Crystal record: BaSr3Au2O (Immm)

This crystal was derived from Ba4Au2O (I4/mmm) by replacing 75% of the Ba by Sr in an ordered pattern.

Method
We optimised the atoms and lattice with plane-wave r2SCAN in VASP, keeping the symmetry. For comparison we relaxed it with PBEsol (VASP) and the machine-learned potential MACE-MPA-0.

Computing times, on virtual CPUs of a shared Intel Xeon server
Method | k-points | One run
r2SCAN (VASP) | 7×7×7 | not given
r2SCAN (GPAW) | 7×7×7 | 21 min on 8 CPUs
PBEsol (VASP) | 7×7×7 | not given
TM (VASP) | 7×7×7 | not given
MACE-MPA-0 | n/a | under 1 s on 1 CPU
One run is the wall time to compute the 7-atom cell from scratch, at fixed geometry with those k-points, plus any analysis of its bands, orbitals and charges, which differs between methods.

A machine-learned potential finds that this structure, once disturbed, distorts and gains at least 12 meV per atom. The density of states is a broadened average over interpolated bands, and can be 20% or more from the value at the Fermi level itself.

Properties
Property | r2SCAN | PBEsol | MACE-MPA-0
Formation energy (eV/atom) | −1.235 | −1.123 | −1.145
Volume per atom (Å³) | 30.21 | 29.16 | 31.35
Density of states within 0.4 eV of E_F (states/eV per atom) | 0.56 | 0.59 | n/a

It has no band gap in r2SCAN, and the states at the Fermi level are mainly Au p and Sr d.

Stability
At 0 K, MACE-MPA-0 finds it unstable, with imaginary vibration at the zone centre (down to 101i cm⁻¹).

Structure
{"space_group": "Immm (No. 71)", "abc_angstrom": [4.959, 5.204, 16.39], "angles": [90, 90, 90], "sites": [["O", "2a", 0, 0, 0], ["Sr", "2b", 0.5, 0, 0], ["Ba", "2d", 0, 0.5, 0], ["Sr", "4i", 0, 0, 0.1757], ["Au", "4i", 0, 0, 0.3659]]}